Relaxed structures: Ti4Co7Ge6

In Ti4Co7Ge6, one Co atom in 14 (6-fold site) was replaced by As or Sn. All runs used one cell of 34 atoms, in which the atoms and the lattice relaxed.

As substituting for Co (6-fold site) in Ti4Co7Ge6 (Im-3m), 1 in 14, spin-polarized, relaxed in PBEsol (VASP):
{"group": "Pm-3m", "cell": {"a": 7.658}, "sites": [["As", "1a", 0, 0, 0], ["Co", "1b", 0.5, 0.5, 0.5], ["Co", "12h", 0, 0.253, 0.5], ["Ge", "6e", 0, 0, 0.3286], ["Ge", "6f", 0.1867, 0.5, 0.5], ["Ti", "8g", 0.2539, 0.2539, 0.2539]]}

As substituting for Co (6-fold site) in Ti4Co7Ge6 (Im-3m), 1 in 14, spin-polarized, relaxed in r2SCAN (VASP) (doubtful):
{"group": "Pm-3m", "cell": {"a": 7.747}, "sites": [["As", "1a", 0, 0, 0], ["Co", "1b", 0.5, 0.5, 0.5], ["Co", "12h", 0, 0.2553, 0.5], ["Ge", "6e", 0, 0, 0.328], ["Ge", "6f", 0.1927, 0.5, 0.5], ["Ti", "8g", 0.2569, 0.2569, 0.2569]]}

Sn substituting for Co (6-fold site) in Ti4Co7Ge6 (Im-3m), 1 in 14, spin-polarized, relaxed in PBEsol (VASP):
{"group": "Pm-3m", "cell": {"a": 7.686}, "sites": [["Co", "1b", 0.5, 0.5, 0.5], ["Co", "12h", 0, 0.2548, 0.5], ["Ge", "6e", 0, 0, 0.3351], ["Ge", "6f", 0.1875, 0.5, 0.5], ["Sn", "1a", 0, 0, 0], ["Ti", "8g", 0.2531, 0.2531, 0.2531]]}

Sn substituting for Co (6-fold site) in Ti4Co7Ge6 (Im-3m), 1 in 14, spin-polarized, relaxed in r2SCAN (VASP) (doubtful):
{"group": "Pm-3m", "cell": {"a": 7.776}, "sites": [["Co", "1b", 0.5, 0.5, 0.5], ["Co", "12h", 0, 0.2569, 0.5], ["Ge", "6e", 0, 0, 0.334], ["Ge", "6f", 0.1939, 0.5, 0.5], ["Sn", "1a", 0, 0, 0], ["Ti", "8g", 0.2553, 0.2553, 0.2553]]}
